Crystal record: Be2EuSm4Zn3 (P4/mmm)

The starting structure is that of CeLa4Zn5 (P4/mmm), with Ce replaced by Eu, La replaced by Sm, and the Zn on one of its sites replaced by Be.

VASP relaxed the atoms and the lattice in PBE+U, with PBE PAW potentials (Be, Zn, Sm_3, Eu), a 520 eV cutoff, Gaussian smearing of 0.1 eV, U = 6 eV on Eu f and 8×8×2 k-points along the computed cell's own vectors. The spins are collinear and spin–orbit coupling is left out, so no moment has an orbital part. An atom's moment is the part within a sphere round it, so the atoms' moments needn't add up to the cell's. In a test, a search of spin orders like the one below ended with antiparallel spins for three in four known antiferromagnets, and with parallel ones for seven in eight ferromagnets.

Computing times, on virtual CPUs of a shared server
Method | k-points | Work | Runs | Total CPU time
PBE+U (VASP) | 8×8×2 | 1 cell of 10 atoms, relaxed | 8 | 48 h
A total includes any relaxation, mostly from another method's geometry, and further runs for band edges, spin states, other properties or references, whose cells and meshes can differ.

The 4f electrons of Sm are frozen in the core, as in Sm³⁺, so no computed moment includes theirs. By Hund's rules the free ion has 0.71 μB, from spin and orbit together, and a crystal's field can lower that. The PBE+U formation energy is against the pure elements, each relaxed by the same method, and has no fitted corrections. In a test on known compounds, such values lay typically 0.05 eV per atom from measured enthalpies, and over 0.18 in one case of ten. It doesn't show whether the crystal is stable against other compounds.

Net spin moment of the 10-atom cell, without the 4f electrons of Sm: PBE+U gives 7.07 μB
Formation energy: PBE+U gives −0.072 eV/atom
Volume: PBE+U gives 23.61 Å³ per atom

In PBE+U the state given has parallel spins, and no gap or one of under 0.1 eV. Its spins started with sizes of 7 μB on Eu. The crystal was first relaxed from a start with parallel spins, and one other pattern of signs was then tried at that geometry. The first state is the one given. The other had antiparallel spins that cancel, and lay 1 meV per atom of Eu above it. So small a difference leaves the true order open. The relaxation kept the symmetry of the atoms and their starting spins. Any distortions of under 0.02 Å were then averaged out.

The crystal is tetragonal (P4/mmm). Its 10-atom cell in JSON:
{"lattice_angstrom": [[3.5982, 0.0, 0.0], [0.0, 3.5982, 0.0], [0.0, 0.0, 18.2354]], "species": ["Be", "Be", "Zn", "Zn", "Zn", "Sm", "Sm", "Sm", "Sm", "Eu"], "fractional": [[0.5, 0.5, 0.1101], [0.5, 0.5, 0.8899], [0.5, 0.5, 0.2965], [0.5, 0.5, 0.5], [0.5, 0.5, 0.7035], [0.0, 0.0, 0.1944], [0.0, 0.0, 0.399], [0.0, 0.0, 0.601], [0.0, 0.0, 0.8056], [0.0, 0.0, 0.0]]}

Spin moments in μB, without the 4f electrons of Sm, in the same order of atoms:
PBE+U: 0.00 0.00 0.00 0.00 0.00 −0.03 0.00 0.00 −0.03 6.74